Pb3Sn2S3Te2 (R3m)

Pb3Sn2S3Te2 was derived from Pb3Sn2S3Se2 (R3m; itself made from PbS by substitution) by replacing Se by Te.

Structure relaxed by PBEsol in the program VASP. Also run on that structure: the hybrid HSE06 (VASP) and r2SCAN (VASP). Relaxed separately: the machine-learned potential PET-OMAD-S.

Computing times, on virtual CPUs of a shared Intel Xeon server
Method | k-points | One run
PBEsol (VASP) | 8×8×2 | 7.7 min on 1 CPU
r2SCAN (VASP) | 8×8×2 | 5.7 min on 2 CPUs
HSE06 (VASP) | 8×8×2 | 29 min on 16 CPUs
PET-OMAD-S | n/a | under 1 s on 1 CPU
One run is the wall time to compute the 10-atom cell from scratch, at fixed geometry with those k-points, plus any analysis of its bands, orbitals and charges, which differs between methods. HSE06 (VASP) takes its exact exchange from every second k-point along each axis.

Spin-orbit coupling is left out of the properties listed below, though the crystal holds Pb and Te. The formation energy's elemental references include the S8 molecule.

Trigonal, R3m (No. 160, hexagonal axes), with a = 4.281 Å, c = 52.286 Å
S 3a (0, 0, 0.3012), 3a (0, 0, 0.4994), 3a (0, 0, 0.1029)
Te 3a (0, 0, 0.8977), 3a (0, 0, 0.6995)
Sn 3a (0, 0, 0.9964), 3a (0, 0, 0.1946)
Pb 3a (0, 0, 0.6028), 3a (0, 0, 0.8007), 3a (0, 0, 0.4047)

Sn has 3 S at 2.89 and 3 Te at 3.12 Å.

Property | Method and value
Band gap (eV) | PBEsol gives 0.13, HSE06 gives 0.46, r2SCAN gives 0.32
Formation energy (eV/atom) | PBEsol gives −0.427, PET-OMAD-S gives −0.431
Volume per atom (Å³) | PBEsol gives 27.66, PET-OMAD-S gives 27.75
Bulk modulus (GPa) | PET-OMAD-S gives 47
Harmonic-mean electron mass (m_e) | r2SCAN gives 0.139

The PBEsol gap is so narrow that the bands may be crossed or inverted.

At 0 K, PET-OMAD-S finds no imaginary vibration in a supercell of 40 atoms.